Relaxed structures: TaW2Mo

One point defect at a time was put into TaW2Mo: Mo vacancy; Ta vacancy; Mo-on-W antisite (next to 4 Mo and 4 W). The perfect cell has 32 atoms. Its lattice was held, and the atoms relaxed.

TaW2Mo (F-43m), relaxed in r2SCAN+D3(BJ)+SOC:
{"group": "F-43m", "cell": {"a": 6.357}, "sites": [["Mo", "4c", 0.25, 0.25, 0.25], ["Ta", "4a", 0, 0, 0], ["W", "4b", 0, 0, 0.5], ["W", "4d", 0.25, 0.25, 0.75]]}

A neutral Mo vacancy in TaW2Mo (F-43m), 32-atom cell, relaxed in r2SCAN:
{"group": "F-43m", "cell": {"a": 12.761}, "sites": [["Mo", "4b", 0, 0, 0.5], ["Mo", "24g", 0.0005, 0.25, 0.25], ["Ta", "16e", 0.1207, 0.1207, 0.1207], ["Ta", "16e", 0.1247, 0.1247, 0.6247], ["W", "4c", 0.25, 0.25, 0.25], ["W", "4d", 0.25, 0.25, 0.75], ["W", "16e", 0.1251, 0.1251, 0.8749], ["W", "16e", 0.1263, 0.1263, 0.3737], ["W", "24f", 0, 0, 0.2501]]}

A neutral Mo vacancy in TaW2Mo (F-43m), 32-atom cell, relaxed in PBEsol:
{"group": "F-43m", "cell": {"a": 12.693}, "sites": [["Mo", "4b", 0, 0, 0.5], ["Mo", "24g", 0.0005, 0.25, 0.25], ["Ta", "16e", 0.1209, 0.1209, 0.1209], ["Ta", "16e", 0.1247, 0.1247, 0.6247], ["W", "4c", 0.25, 0.25, 0.25], ["W", "4d", 0.25, 0.25, 0.75], ["W", "16e", 0.125, 0.125, 0.875], ["W", "16e", 0.1262, 0.1262, 0.3738], ["W", "24f", 0, 0, 0.25]]}

A neutral Mo vacancy in TaW2Mo (F-43m), 32-atom cell, relaxed in r2SCAN+D3(BJ)+SOC:
{"group": "F-43m", "cell": {"a": 12.714}, "sites": [["Mo", "4b", 0, 0, 0.5], ["Mo", "24g", 0.0005, 0.25, 0.25], ["Ta", "16e", 0.1207, 0.1207, 0.1207], ["Ta", "16e", 0.1248, 0.1248, 0.6248], ["W", "4c", 0.25, 0.25, 0.25], ["W", "4d", 0.25, 0.25, 0.75], ["W", "16e", 0.1249, 0.1249, 0.8751], ["W", "16e", 0.1263, 0.1263, 0.3737], ["W", "24f", 0, 0, 0.2501]]}

A neutral Ta vacancy in TaW2Mo (F-43m), 32-atom cell, relaxed in r2SCAN:
{"group": "F-43m", "cell": {"a": 12.761}, "sites": [["Mo", "16e", 0.1226, 0.1226, 0.8774], ["Mo", "16e", 0.1257, 0.1257, 0.3743], ["Ta", "4b", 0, 0, 0.5], ["Ta", "24g", 0.0002, 0.25, 0.25], ["W", "4c", 0.25, 0.25, 0.25], ["W", "4d", 0.25, 0.25, 0.75], ["W", "16e", 0.1222, 0.1222, 0.1222], ["W", "16e", 0.1253, 0.1253, 0.6253], ["W", "24f", 0, 0, 0.2493]]}

A neutral Ta vacancy in TaW2Mo (F-43m), 32-atom cell, relaxed in PBEsol:
{"group": "F-43m", "cell": {"a": 12.693}, "sites": [["Mo", "16e", 0.1227, 0.1227, 0.8773], ["Mo", "16e", 0.1255, 0.1255, 0.3745], ["Ta", "4b", 0, 0, 0.5], ["Ta", "24g", 0.0002, 0.25, 0.25], ["W", "4c", 0.25, 0.25, 0.25], ["W", "4d", 0.25, 0.25, 0.75], ["W", "16e", 0.1225, 0.1225, 0.1225], ["W", "16e", 0.1253, 0.1253, 0.6253], ["W", "24f", 0, 0, 0.2491]]}

A neutral Ta vacancy in TaW2Mo (F-43m), 32-atom cell, relaxed in r2SCAN+D3(BJ)+SOC:
{"group": "F-43m", "cell": {"a": 12.714}, "sites": [["Mo", "16e", 0.1226, 0.1226, 0.8774], ["Mo", "16e", 0.1257, 0.1257, 0.3743], ["Ta", "4b", 0, 0, 0.5], ["Ta", "24g", 0.0002, 0.25, 0.25], ["W", "4c", 0.25, 0.25, 0.25], ["W", "4d", 0.25, 0.25, 0.75], ["W", "16e", 0.1221, 0.1221, 0.1221], ["W", "16e", 0.1254, 0.1254, 0.6254], ["W", "24f", 0, 0, 0.2493]]}

A neutral Mo-on-W antisite (next to 4 Mo and 4 W) in TaW2Mo (F-43m), 32-atom cell, relaxed in r2SCAN:
{"group": "F-43m", "cell": {"a": 12.761}, "sites": [["Mo", "4d", 0.25, 0.25, 0.75], ["Mo", "16e", 0.125, 0.125, 0.375], ["Mo", "16e", 0.1251, 0.1251, 0.8749], ["Ta", "4a", 0, 0, 0], ["Ta", "4b", 0, 0, 0.5], ["Ta", "24g", 0.0002, 0.25, 0.25], ["W", "4c", 0.25, 0.25, 0.25], ["W", "16e", 0.125, 0.125, 0.125], ["W", "16e", 0.1251, 0.1251, 0.6251], ["W", "24f", 0, 0, 0.25]]}

A neutral Mo-on-W antisite (next to 4 Mo and 4 W) in TaW2Mo (F-43m), 32-atom cell, relaxed in PBEsol:
{"group": "F-43m", "cell": {"a": 12.693}, "sites": [["Mo", "4d", 0.25, 0.25, 0.75], ["Mo", "16e", 0.125, 0.125, 0.375], ["Mo", "16e", 0.1251, 0.1251, 0.8749], ["Ta", "4a", 0, 0, 0], ["Ta", "4b", 0, 0, 0.5], ["Ta", "24g", 0.0001, 0.25, 0.25], ["W", "4c", 0.25, 0.25, 0.25], ["W", "16e", 0.125, 0.125, 0.125], ["W", "16e", 0.1251, 0.1251, 0.6251], ["W", "24f", 0, 0, 0.25]]}

A neutral Mo-on-W antisite (next to 4 Mo and 4 W) in TaW2Mo (F-43m), 32-atom cell, relaxed in r2SCAN+D3(BJ)+SOC:
{"group": "F-43m", "cell": {"a": 12.714}, "sites": [["Mo", "4d", 0.25, 0.25, 0.75], ["Mo", "16e", 0.125, 0.125, 0.375], ["Mo", "16e", 0.1251, 0.1251, 0.8749], ["Ta", "4a", 0, 0, 0], ["Ta", "4b", 0, 0, 0.5], ["Ta", "24g", 0.0003, 0.25, 0.25], ["W", "4c", 0.25, 0.25, 0.25], ["W", "16e", 0.125, 0.125, 0.125], ["W", "16e", 0.1251, 0.1251, 0.6251], ["W", "24f", 0, 0, 0.25]]}
